Relaxed structures: CaCoMnGe2

Biaxial strain was applied to CaCoMnGe2 in the (001) plane. Positive strain is tensile. The atoms and the rest of the lattice relaxed, so that the only stress is the imposed one.

CaCoMnGe2 (I-4m2), spin-polarized, relaxed in r2SCAN (doubtful):
{"group": "I-4m2", "cell": {"a": 4.023, "c": 10.765}, "sites": [["Ca", "2a", 0, 0, 0], ["Co", "2d", 0, 0.5, 0.75], ["Ge", "4e", 0, 0, 0.3795], ["Mn", "2c", 0, 0.5, 0.25]]}

CaCoMnGe2 (I-4m2), +0.5% biaxial strain in the (001) plane, spin-polarized, relaxed in PBEsol:
{"group": "I-4m2", "cell": {"a": 3.946, "c": 10.446}, "sites": [["Ca", "2a", 0, 0, 0], ["Co", "2d", 0, 0.5, 0.75], ["Ge", "4e", 0, 0, 0.3745], ["Mn", "2c", 0, 0.5, 0.25]]}

CaCoMnGe2 (I-4m2), +0.5% biaxial strain in the (001) plane, spin-polarized, relaxed in r2SCAN (doubtful):
{"group": "I-4m2", "cell": {"a": 4.084, "c": 10.659}, "sites": [["Ca", "2a", 0, 0, 0], ["Co", "2d", 0, 0.5, 0.75], ["Ge", "4e", 0, 0, 0.3786], ["Mn", "2c", 0, 0.5, 0.25]]}

CaCoMnGe2 (I-4m2), +1% biaxial strain in the (001) plane, spin-polarized, relaxed in PBEsol:
{"group": "I-4m2", "cell": {"a": 3.966, "c": 10.398}, "sites": [["Ca", "2a", 0, 0, 0], ["Co", "2d", 0, 0.5, 0.75], ["Ge", "4e", 0, 0, 0.3739], ["Mn", "2c", 0, 0.5, 0.25]]}

CaCoMnGe2 (I-4m2), +1% biaxial strain in the (001) plane, spin-polarized, relaxed in r2SCAN (doubtful):
{"group": "I-4m2", "cell": {"a": 4.104, "c": 10.625}, "sites": [["Ca", "2a", 0, 0, 0], ["Co", "2d", 0, 0.5, 0.75], ["Ge", "4e", 0, 0, 0.3782], ["Mn", "2c", 0, 0.5, 0.25]]}

CaCoMnGe2 (I-4m2), +1.5% biaxial strain in the (001) plane, spin-polarized, relaxed in PBEsol:
{"group": "I-4m2", "cell": {"a": 3.985, "c": 10.351}, "sites": [["Ca", "2a", 0, 0, 0], ["Co", "2d", 0, 0.5, 0.75], ["Ge", "4e", 0, 0, 0.3733], ["Mn", "2c", 0, 0.5, 0.25]]}

CaCoMnGe2 (I-4m2), +1.5% biaxial strain in the (001) plane, spin-polarized, relaxed in r2SCAN (doubtful):
{"group": "I-4m2", "cell": {"a": 4.125, "c": 10.592}, "sites": [["Ca", "2a", 0, 0, 0], ["Co", "2d", 0, 0.5, 0.75], ["Ge", "4e", 0, 0, 0.3779], ["Mn", "2c", 0, 0.5, 0.25]]}

CaCoMnGe2 (I-4m2), +1.5% biaxial strain in the (001) plane, other dimensions held, spin-polarized, relaxed in PBEsol:
{"group": "I-4m2", "cell": {"a": 3.985, "c": 10.496}, "sites": [["Ca", "2a", 0, 0, 0], ["Co", "2d", 0, 0.5, 0.75], ["Ge", "4e", 0, 0, 0.3731], ["Mn", "2c", 0, 0.5, 0.25]]}

CaCoMnGe2 (I-4m2), +1.5% biaxial strain in the (001) plane, other dimensions held, spin-polarized, relaxed in r2SCAN (doubtful):
{"group": "I-4m2", "cell": {"a": 4.125, "c": 10.495}, "sites": [["Ca", "2a", 0, 0, 0], ["Co", "2d", 0, 0.5, 0.75], ["Ge", "4e", 0, 0, 0.3776], ["Mn", "2c", 0, 0.5, 0.25]]}
